Relaxed structures: GeO2

The amount of B in GeO2 was varied, by putting it in place of one Ge atom in cells of 48, 24 and 12 atoms. In each cell the atoms and the lattice relaxed.

B substituting for Ge in GeO2 (P42/mnm), 6.25% B, spin-polarized, relaxed in r2SCAN (our DFT code):
48
Lattice="-4.4089 -4.4415 5.7015 4.4089 4.4415 5.7015 -4.4106 4.4429 -5.7015" pbc="T T T"
O -3.496 3.498 -4.237
Ge -4.361 4.39 -2.946
O -3.054 5.795 -2.865
Ge -6.597 2.234 -1.47
Ge -2.248 2.236 -1.425
O -3.578 3.555 -1.435
Ge -2.201 6.639 -1.404
B -0.084 0.975 -0.011
O -3.086 1.354 -0.011
O -5.776 3.04 -0.011
O -1.362 3.101 -0.011
O -3.095 5.739 -0.011
O -1.395 7.471 -0.011
O -0.753 0.923 1.23
O -3.578 -0.89 1.405
O -5.296 0.843 1.412
Ge -6.597 2.234 1.449
Ge -2.248 2.236 1.404
O -3.578 3.555 1.414
O 0.866 3.562 1.413
O -0.841 5.281 1.426
Ge -2.201 6.639 1.383
O -1.356 -1.347 2.797
Ge -4.406 -0.029 2.834
O -3.016 1.281 2.795
O -1.32 3.037 2.811
Ge 0.003 4.412 2.846
O -3.054 5.795 2.843
O -5.729 -1.405 2.87
Ge -4.361 4.39 2.925
O 1.393 5.723 2.886
O -0.858 0.82 4.213
Ge -2.212 2.2 4.25
O -3.496 3.498 4.216
O -3.543 -0.879 4.268
O -5.25 0.839 4.254
O 0.831 3.551 4.276
O -0.887 5.284 4.268
O -3.156 -3.07 5.691
Ge -4.394 0.013 5.691
Ge -0.026 -0.004 5.691
O -3.027 1.309 5.691
O -1.329 3.03 5.691
Ge -0.021 4.414 5.691
Ge -2.212 2.2 7.132
O -0.858 0.82 7.169
O -1.356 -1.347 8.585
O -0.753 0.923 10.152

B substituting for Ge in GeO2 (P42/mnm), 6.25% B, spin-polarized, relaxed in PBEsol (our DFT code):
48
Lattice="-4.4319 -4.4592 5.7283 4.4319 4.4592 5.7283 -4.4279 4.4551 -5.7283" pbc="T T T"
O -3.51 3.518 -4.269
Ge -4.369 4.396 -2.962
O -3.062 5.817 -2.873
Ge -6.627 2.238 -1.48
Ge -2.252 2.237 -1.431
O -3.593 3.56 -1.441
Ge -2.207 6.666 -1.404
B -0.08 0.972 -0.011
O -3.098 1.355 -0.011
O -5.803 3.044 -0.011
O -1.362 3.106 -0.011
O -3.11 5.751 -0.011
O -1.403 7.493 -0.011
O -0.752 0.921 1.233
O -3.603 -0.893 1.413
O -5.32 0.843 1.419
Ge -2.252 2.237 1.409
O -3.593 3.56 1.419
O 0.871 3.576 1.419
O -0.841 5.296 1.432
Ge -2.207 6.666 1.383
Ge -6.627 2.238 1.458
O -1.365 -1.351 2.809
Ge -4.429 -0.031 2.848
O -3.027 1.283 2.808
O -1.321 3.042 2.82
O -5.753 -1.417 2.887
Ge -4.369 4.396 2.941
Ge 0.003 4.429 2.859
O 1.405 5.742 2.899
O -3.062 5.817 2.851
O -0.862 0.821 4.228
O -3.51 3.518 4.248
O -3.56 -0.883 4.288
O -5.272 0.837 4.275
Ge -2.228 2.217 4.267
O 0.829 3.566 4.294
O -0.888 5.302 4.288
O -3.172 -3.082 5.718
Ge -4.412 0.012 5.718
Ge -0.03 -0.003 5.718
O -3.032 1.308 5.718
O -1.332 3.038 5.718
Ge -0.021 4.432 5.718
O -0.862 0.821 7.207
Ge -2.228 2.217 7.168
O -1.365 -1.351 8.627
O -0.752 0.921 10.203

B substituting for Ge in GeO2 (P42/mnm), 6.25% B, spin-polarized, relaxed in r2SCAN+D3(BJ) (our DFT code):
48
Lattice="-4.3953 -4.4274 5.6937 4.3953 4.4274 5.6937 -4.3974 4.4292 -5.6937" pbc="T T T"
O -3.488 3.489 -4.236
Ge -4.348 4.377 -2.942
O -3.047 5.776 -2.86
Ge -6.577 2.226 -1.468
Ge -2.241 2.228 -1.424
O -3.566 3.543 -1.434
Ge -2.193 6.62 -1.403
B -0.085 0.966 -0.011
O -3.079 1.349 -0.011
O -5.757 3.032 -0.011
O -1.357 3.093 -0.011
O -3.084 5.722 -0.011
O -1.385 7.454 -0.011
O -0.754 0.92 1.229
O -3.564 -0.888 1.403
O -5.28 0.841 1.41
Ge -6.577 2.226 1.446
Ge -2.241 2.228 1.403
O -3.566 3.543 1.413
O 0.863 3.549 1.41
O -0.84 5.266 1.424
Ge -2.193 6.62 1.381
O -1.351 -1.341 2.794
Ge -4.393 -0.029 2.83
O -3.008 1.276 2.791
O -1.315 3.029 2.807
Ge 0.003 4.398 2.842
O -3.047 5.776 2.839
O -5.711 -1.399 2.865
Ge -4.348 4.377 2.921
O 1.387 5.704 2.881
O -5.235 0.839 4.248
O -0.856 0.82 4.207
Ge -2.206 2.194 4.245
O -3.488 3.489 4.215
O -3.532 -0.878 4.262
O 0.831 3.539 4.27
O -0.885 5.268 4.262
O -3.145 -3.065 5.683
Ge -4.381 0.013 5.683
Ge -0.026 -0.004 5.683
O -3.019 1.303 5.683
O -1.323 3.022 5.683
Ge -0.021 4.4 5.683
Ge -2.206 2.194 7.121
O -0.856 0.82 7.159
O -1.351 -1.341 8.572
O -0.754 0.92 10.137

B substituting for Ge in GeO2 (P42/mnm), 6.25% B, spin-polarized, relaxed in HSE06 (our DFT code):
48
Lattice="-4.4061 -4.4401 5.7017 4.4061 4.4401 5.7017 -4.3929 4.4268 -5.7017" pbc="T T T"
O -3.51 3.468 -4.231
Ge -4.344 4.342 -2.951
O -3.05 5.768 -2.887
Ge -6.583 2.217 -1.46
Ge -2.229 6.577 -1.457
Ge -2.227 2.229 -1.424
O -3.557 3.546 -1.426
B -0.081 0.982 -0.011
O -3.07 1.346 -0.011
O -5.76 3.018 -0.011
O -1.344 3.101 -0.011
O -3.058 5.741 -0.011
O -0.75 0.921 1.223
O -3.538 -0.892 1.391
O -5.275 0.827 1.413
Ge -6.583 2.217 1.439
Ge -2.227 2.229 1.403
O -3.557 3.546 1.405
O 0.866 3.566 1.414
O -0.828 5.301 1.414
Ge -2.229 6.577 1.436
O -1.376 -1.362 2.806
Ge -4.386 -0.03 2.833
O -2.996 1.272 2.788
O -1.297 3.036 2.807
Ge 0.02 4.41 2.847
O -5.703 -1.404 2.874
Ge -4.344 4.342 2.93
O 1.41 5.712 2.892
O -3.05 5.768 2.866
O -0.843 0.816 4.208
Ge -2.22 2.221 4.25
O -3.51 3.468 4.21
O -3.54 -0.874 4.267
O -5.234 0.861 4.266
O 0.868 3.548 4.29
O -0.869 5.267 4.267
O -3.154 -3.056 5.691
Ge -4.369 0.012 5.691
Ge -0.039 0 5.691
O -3.005 1.294 5.691
O -1.307 3.019 5.691
O 3.011 3.067 5.691
Ge -0.022 4.402 5.691
Ge -2.22 2.221 7.132
O -0.843 0.816 7.175
O -1.376 -1.362 8.576
O -0.75 0.921 10.159

B substituting for Ge in GeO2 (P42/mnm), 6.25% B, spin-polarized, relaxed in r2SCAN0 (our DFT code):
48
Lattice="-4.369 -4.398 5.6674 4.369 4.398 5.6674 -4.3564 4.3853 -5.6674" pbc="T T T"
O -3.474 3.434 -4.2
Ge -4.311 4.303 -2.935
O -3.03 5.712 -2.871
Ge -2.215 6.514 -1.452
Ge -6.528 2.195 -1.449
Ge -2.209 2.209 -1.417
O -3.526 3.511 -1.419
B -0.081 0.958 -0.011
O -3.045 1.33 -0.011
O -5.71 2.997 -0.011
O -1.333 3.077 -0.011
O -3.034 5.686 -0.011
O -0.751 0.909 1.219
O -3.504 -0.885 1.382
O -5.231 0.823 1.405
Ge -6.528 2.195 1.428
Ge -2.209 2.209 1.396
O -3.526 3.511 1.398
O 0.86 3.529 1.404
O -0.825 5.256 1.406
Ge -2.215 6.514 1.431
O -1.364 -1.346 2.79
Ge -4.348 -0.029 2.817
O -2.974 1.258 2.772
O -1.282 3.01 2.789
Ge 0.021 4.369 2.829
O -3.03 5.712 2.85
O -5.651 -1.388 2.858
Ge -4.311 4.303 2.914
O 1.395 5.656 2.875
O -3.509 -0.869 4.243
O -0.839 0.814 4.184
O -5.194 0.858 4.241
Ge -2.198 2.198 4.226
O -3.474 3.434 4.179
O -0.862 5.222 4.241
O 0.865 3.513 4.264
O -3.124 -3.032 5.657
Ge -4.335 0.011 5.657
Ge -0.04 0 5.657
O -2.982 1.278 5.657
O -1.292 2.995 5.657
O 2.994 3.04 5.657
Ge -0.02 4.361 5.657
O -0.839 0.814 7.13
Ge -2.198 2.198 7.087
O -1.364 -1.346 8.523
O -0.751 0.909 10.094

B substituting for Ge in GeO2 (P42/mnm), 12.5% B, spin-polarized, relaxed in r2SCAN (our DFT code):
24
Lattice="-4.4117 -4.482 0 4.4232 -4.4927 0 -0.0058 4.4874 5.6468" pbc="T T T"
B -0.139 -8.005 0.015
O 1.202 -7.673 0.015
O -1.368 -5.863 0.015
Ge 0.013 -4.505 0.015
O 1.324 -3.128 0.015
O -1.401 -1.522 0.015
O 3.611 -3.571 1.264
O 0.858 -5.4 1.42
Ge -2.193 -2.28 1.424
Ge 2.136 -2.22 1.429
O -0.856 -3.68 1.468
O 0.86 -0.947 1.469
O -3.031 -3.179 2.822
O -1.346 -1.395 2.817
Ge 0.025 -0.062 2.774
Ge 0.031 -4.55 2.903
O 1.386 -3.184 2.854
O 3.072 -1.4 2.859
Ge -2.281 -2.215 4.247
O -3.557 -0.942 4.207
O -0.862 0.807 4.208
Ge 2.224 -2.285 4.252
O 0.853 -0.912 4.256
O -0.807 -3.565 4.412

B substituting for Ge in GeO2 (P42/mnm), 12.5% B, spin-polarized, relaxed in PBEsol (our DFT code):
24
Lattice="-4.4379 -4.4991 0 4.4401 -4.5007 0 -0.0011 4.4999 5.6692" pbc="T T T"
B -0.151 -8.028 0.015
O 1.197 -7.7 0.015
O -1.375 -5.882 0.015
Ge 0.013 -4.516 0.015
O 1.335 -3.139 0.015
O -1.412 -1.531 0.015
O 3.623 -3.577 1.267
O 0.856 -5.415 1.428
Ge -2.207 -2.291 1.427
Ge 2.139 -2.212 1.437
O -0.86 -3.694 1.477
O 0.856 -0.943 1.455
O -3.047 -3.19 2.833
O -1.354 -1.402 2.826
Ge 0.03 -0.067 2.774
Ge 0.031 -4.567 2.925
O 1.392 -3.19 2.866
O 3.085 -1.403 2.873
O -3.583 -0.943 4.244
O -0.861 0.806 4.222
Ge 2.232 -2.292 4.272
Ge -2.3 -2.212 4.261
O 0.855 -0.915 4.271
O -0.816 -3.576 4.432

B substituting for Ge in GeO2 (P42/mnm), 12.5% B, spin-polarized, relaxed in r2SCAN+D3(BJ) (our DFT code):
24
Lattice="-4.3975 -4.4666 0 4.4094 -4.4775 0 -0.0059 4.472 5.6389" pbc="T T T"
B -0.138 -7.982 0.015
O 1.202 -7.649 0.015
O -1.362 -5.842 0.015
Ge 0.013 -4.491 0.015
O 1.319 -3.12 0.015
O -1.392 -1.509 0.015
O 3.598 -3.559 1.263
O 0.857 -5.384 1.419
Ge -2.185 -2.272 1.422
Ge 2.129 -2.213 1.427
O -0.854 -3.665 1.466
O 0.855 -0.944 1.462
O -3.023 -3.169 2.819
O 1.38 -3.174 2.85
O -1.341 -1.389 2.815
Ge 0.024 -0.062 2.769
Ge 0.03 -4.534 2.9
O 3.062 -1.394 2.854
Ge 2.219 -2.277 4.246
Ge -2.274 -2.208 4.242
O -3.549 -0.938 4.207
O 0.851 -0.912 4.25
O -0.86 0.807 4.203
O -0.806 -3.553 4.406

B substituting for Ge in GeO2 (P42/mnm), 12.5% B, spin-polarized, relaxed in r2SCAN0 (our DFT code):
24
Lattice="-4.3619 -4.4393 0 4.3455 -4.4225 0 0.0082 4.4309 5.6328" pbc="T T T"
B -0.147 -7.891 0.015
O 1.198 -7.531 0.015
O -1.344 -5.788 0.015
Ge 0.005 -4.46 0.015
O 1.298 -3.098 0.015
O -1.388 -1.443 0.015
O 3.56 -3.496 1.257
O 0.859 -5.342 1.405
O -0.857 -3.623 1.45
Ge 2.077 -2.152 1.407
Ge -2.197 -2.311 1.487
O 0.825 -0.93 1.452
Ge 0.028 -0.087 2.745
O 1.343 -3.158 2.81
O -1.333 -1.392 2.82
O 3.02 -1.383 2.842
Ge 0.02 -4.518 2.918
O -3.01 -3.166 2.852
Ge 2.156 -2.302 4.176
O -3.529 -0.938 4.211
O -0.849 0.808 4.212
Ge -2.276 -2.161 4.255
O 0.868 -0.911 4.257
O -0.794 -3.504 4.406

B substituting for Ge in GeO2 (P42/mnm), 25% B, spin-polarized, relaxed in r2SCAN (our DFT code):
12
Lattice="-0.0427 4.5475 2.7921 0.0427 -4.5475 2.7921 4.3913 -0.0405 2.7921" pbc="T T T"
O 0.925 -1.024 1.471
Ge 0.087 -0.129 2.798
O 1.326 1.318 2.798
O 3.611 0.812 4.038
O 0.925 -1.024 4.125
Ge 2.185 -2.326 4.196
Ge 2.142 2.222 4.192
B 4.326 -3.703 5.59
O 3.069 -1.436 5.59
O 1.248 1.199 5.59
O 3.049 2.919 5.59
O 3.611 0.812 7.142

B substituting for Ge in GeO2 (P42/mnm), 25% B, spin-polarized, relaxed in PBEsol (our DFT code):
12
Lattice="-0.0307 4.5548 2.7992 0.0307 -4.5548 2.7992 4.4134 -0.0288 2.7992" pbc="T T T"
O 0.91 -1.021 1.451
Ge 0.099 -0.126 2.805
O 1.349 1.321 2.805
O 3.633 0.819 4.047
Ge 2.191 -2.317 4.201
O 0.91 -1.021 4.158
Ge 2.16 2.238 4.208
B 4.339 -3.706 5.604
O 3.081 -1.424 5.604
O 1.254 1.202 5.604
O 3.078 2.927 5.604
O 3.633 0.819 7.161

B substituting for Ge in GeO2 (P42/mnm), 25% B, spin-polarized, relaxed in LDA (GPAW):
12
Lattice="-0.0261 4.495 2.788 0.0261 -4.495 2.788 4.3637 -0.0243 2.788" pbc="T T T"
O 0.881 -1.014 1.433
Ge 0.09 -0.117 2.794
O 1.334 1.295 2.794
O 3.592 0.821 4.031
Ge 2.175 -2.291 4.182
O 0.881 -1.014 4.155
Ge 2.149 2.204 4.193
B 4.293 -3.673 5.582
O 3.038 -1.389 5.582
O 1.253 1.176 5.582
O 3.057 2.919 5.582
O 3.592 0.821 7.133

B substituting for Ge in GeO2 (P42/mnm), 25% B, spin-polarized, relaxed in r2SCAN+D3(BJ) (our DFT code):
12
Lattice="-0.0429 4.529 2.7885 0.0429 -4.529 2.7885 4.3766 -0.0407 2.7885" pbc="T T T"
O 0.918 -1.023 1.467
Ge 0.086 -0.127 2.794
O 1.321 1.31 2.794
O 3.597 0.811 4.033
O 0.918 -1.023 4.122
Ge 2.181 -2.318 4.19
Ge 2.138 2.211 4.187
B 4.312 -3.692 5.583
O 3.057 -1.426 5.583
O 1.248 1.188 5.583
O 3.042 2.916 5.583
O 3.597 0.811 7.132
